Relaxed structures: MgAl2Se4

In MgAl2Se4, every Al atom was replaced by Ga or In. Each began in the structure of MgAl2Se4, and the atoms and the lattice relaxed within its symmetry.

MgAl2Se4 (I-4), relaxed in vdW-DF3-opt2 (Quantum ESPRESSO):
{"group": "I-4", "cell": {"a": 5.734, "c": 10.761}, "sites": [["Al", "2b", 0, 0, 0.5], ["Al", "2d", 0, 0.5, 0.75], ["Mg", "2a", 0, 0, 0], ["Se", "8g", 0.2307, 0.2433, 0.3641]]}

MgAl2Se4 (I-4), relaxed in LDA (CP2K):
{"group": "I-4", "cell": {"a": 5.65, "c": 10.631}, "sites": [["Al", "2b", 0, 0, 0.5], ["Al", "2d", 0, 0.5, 0.75], ["Mg", "2a", 0, 0, 0], ["Se", "8g", 0.2268, 0.2446, 0.3621]]}

MgGa2Se4 (I-4), relaxed in r2SCAN (our DFT code):
{"group": "I-4", "cell": {"a": 5.76, "c": 10.802}, "sites": [["Ga", "2b", 0, 0, 0.5], ["Ga", "2d", 0, 0.5, 0.75], ["Mg", "2a", 0, 0, 0], ["Se", "8g", 0.2333, 0.2417, 0.3655]]}

MgGa2Se4 (I-4), relaxed in vdW-DF3-opt2 (Quantum ESPRESSO):
{"group": "I-4", "cell": {"a": 5.713, "c": 10.854}, "sites": [["Ga", "2b", 0, 0, 0.5], ["Ga", "2d", 0, 0.5, 0.75], ["Mg", "2a", 0, 0, 0], ["Se", "8g", 0.227, 0.2503, 0.3627]]}

MgGa2Se4 (I-4), relaxed in HSE06 (VASP):
{"group": "I-4", "cell": {"a": 5.763, "c": 10.816}, "sites": [["Ga", "2b", 0, 0, 0.5], ["Ga", "2d", 0, 0.5, 0.75], ["Mg", "2a", 0, 0, 0], ["Se", "8g", 0.2341, 0.2413, 0.3658]]}

MgGa2Se4 (I-4), relaxed in LDA (CP2K):
{"group": "I-4", "cell": {"a": 5.629, "c": 10.707}, "sites": [["Ga", "2b", 0, 0, 0.5], ["Ga", "2d", 0, 0.5, 0.75], ["Mg", "2a", 0, 0, 0], ["Se", "8g", 0.2233, 0.251, 0.3608]]}

MgIn2Se4 (I-4), relaxed in r2SCAN (our DFT code):
{"group": "I-4", "cell": {"a": 5.888, "c": 11.654}, "sites": [["In", "2b", 0, 0, 0.5], ["In", "2d", 0, 0.5, 0.75], ["Mg", "2a", 0, 0, 0], ["Se", "8g", 0.2326, 0.7349, 0.1327]]}

MgIn2Se4 (I-4), relaxed in vdW-DF3-opt2 (Quantum ESPRESSO):
{"group": "I-4", "cell": {"a": 5.835, "c": 11.634}, "sites": [["In", "2b", 0, 0, 0.5], ["In", "2d", 0, 0.5, 0.75], ["Mg", "2a", 0, 0, 0], ["Se", "8g", 0.2235, 0.7274, 0.1358]]}

MgIn2Se4 (I-4), relaxed in LDA (CP2K):
{"group": "I-4", "cell": {"a": 5.74, "c": 11.457}, "sites": [["In", "2b", 0, 0, 0.5], ["In", "2d", 0, 0.5, 0.75], ["Mg", "2a", 0, 0, 0], ["Se", "8g", 0.2217, 0.7226, 0.1381]]}

MgGa2Se4 (I-4), held on the lattice of MgAl2Se4, relaxed in r2SCAN (our DFT code):
{"group": "I-4", "cell": {"a": 5.77, "c": 10.75}, "sites": [["Ga", "2b", 0, 0, 0.5], ["Ga", "2d", 0, 0.5, 0.75], ["Mg", "2a", 0, 0, 0], ["Se", "8g", 0.2334, 0.2416, 0.3653]]}

MgGa2Se4 (I-4), held on the lattice of MgAl2Se4, relaxed in PBEsol (our DFT code):
{"group": "I-4", "cell": {"a": 5.727, "c": 10.657}, "sites": [["Ga", "2b", 0, 0, 0.5], ["Ga", "2d", 0, 0.5, 0.75], ["Mg", "2a", 0, 0, 0], ["Se", "8g", 0.2279, 0.2466, 0.3624]]}

MgGa2Se4 (I-4), held on the lattice of MgAl2Se4, relaxed in vdW-DF3-opt2 (Quantum ESPRESSO):
{"group": "I-4", "cell": {"a": 5.734, "c": 10.761}, "sites": [["Ga", "2b", 0, 0, 0.5], ["Ga", "2d", 0, 0.5, 0.75], ["Mg", "2a", 0, 0, 0], ["Se", "8g", 0.2272, 0.2499, 0.3624]]}

MgGa2Se4 (I-4), held on the lattice of MgAl2Se4, relaxed in HSE06 (VASP):
{"group": "I-4", "cell": {"a": 5.774, "c": 10.732}, "sites": [["Ga", "2b", 0, 0, 0.5], ["Ga", "2d", 0, 0.5, 0.75], ["Mg", "2a", 0, 0, 0], ["Se", "8g", 0.234, 0.2414, 0.3655]]}

MgGa2Se4 (I-4), held on the lattice of MgAl2Se4, relaxed in LDA (CP2K):
{"group": "I-4", "cell": {"a": 5.65, "c": 10.631}, "sites": [["Ga", "2b", 0, 0, 0.5], ["Ga", "2d", 0, 0.5, 0.75], ["Mg", "2a", 0, 0, 0], ["Se", "8g", 0.2237, 0.2504, 0.3607]]}
